Relaxed structures: TlBi2

In TlBi2, every Bi atom was replaced by Na, P or In. Each began in the structure of TlBi2, and the atoms and the lattice relaxed within its symmetry.

TlBi2 (P6/mmm), relaxed in PBEsol (VASP):
{"group": "P6/mmm", "cell": {"a": 5.591, "c": 3.391}, "sites": [["Bi", "2d", "1/3", "2/3", 0.5], ["Tl", "1a", 0, 0, 0]]}

TlBi2 (P6/mmm), relaxed in r2SCAN (VASP):
{"group": "P6/mmm", "cell": {"a": 5.662, "c": 3.462}, "sites": [["Bi", "2d", "1/3", "2/3", 0.5], ["Tl", "1a", 0, 0, 0]]}

TlBi2 (P6/mmm), relaxed in PW91 (SIESTA):
{"group": "P6/mmm", "cell": {"a": 5.747, "c": 3.504}, "sites": [["Bi", "2d", "1/3", "2/3", 0.5], ["Tl", "1a", 0, 0, 0]]}

TlNa2 (P6/mmm), relaxed in PBE (Quantum ESPRESSO):
{"group": "P6/mmm", "cell": {"a": 5.539, "c": 3.337}, "sites": [["Na", "2d", "1/3", "2/3", 0.5], ["Tl", "1a", 0, 0, 0]]}

TlNa2 (P6/mmm), relaxed in r2SCAN (VASP):
{"group": "P6/mmm", "cell": {"a": 5.463, "c": 3.138}, "sites": [["Na", "2d", "1/3", "2/3", 0.5], ["Tl", "1a", 0, 0, 0]]}

TlNa2 (P6/mmm), relaxed in PW91 (SIESTA):
{"group": "P6/mmm", "cell": {"a": 5.549, "c": 3.349}, "sites": [["Na", "2d", "1/3", "2/3", 0.5], ["Tl", "1a", 0, 0, 0]]}

TlIn2 (P6/mmm), unstable to distortion according to a learned potential, relaxed in PBEsol (VASP):
{"group": "P6/mmm", "cell": {"a": 5.299, "c": 3.338}, "sites": [["In", "2d", "1/3", "2/3", 0.5], ["Tl", "1a", 0, 0, 0]]}

TlIn2 (P6/mmm), unstable to distortion according to a learned potential, relaxed in PBE (Quantum ESPRESSO):
{"group": "P6/mmm", "cell": {"a": 5.436, "c": 3.435}, "sites": [["In", "2d", "1/3", "2/3", 0.5], ["Tl", "1a", 0, 0, 0]]}

TlIn2 (P6/mmm), unstable to distortion according to a learned potential, relaxed in r2SCAN (VASP):
{"group": "P6/mmm", "cell": {"a": 5.361, "c": 3.406}, "sites": [["In", "2d", "1/3", "2/3", 0.5], ["Tl", "1a", 0, 0, 0]]}

TlIn2 (P6/mmm), held on the lattice of TlBi2, relaxed in PBEsol (VASP):
{"group": "P6/mmm", "cell": {"a": 5.591, "c": 3.391}, "sites": [["In", "2d", "1/3", "2/3", 0.5], ["Tl", "1a", 0, 0, 0]]}

TlIn2 (P6/mmm), held on the lattice of TlBi2, relaxed in PBE (Quantum ESPRESSO):
{"group": "P6/mmm", "cell": {"a": 5.702, "c": 3.474}, "sites": [["In", "2d", "1/3", "2/3", 0.5], ["Tl", "1a", 0, 0, 0]]}

TlIn2 (P6/mmm), held on the lattice of TlBi2, relaxed in r2SCAN (VASP):
{"group": "P6/mmm", "cell": {"a": 5.662, "c": 3.462}, "sites": [["In", "2d", "1/3", "2/3", 0.5], ["Tl", "1a", 0, 0, 0]]}
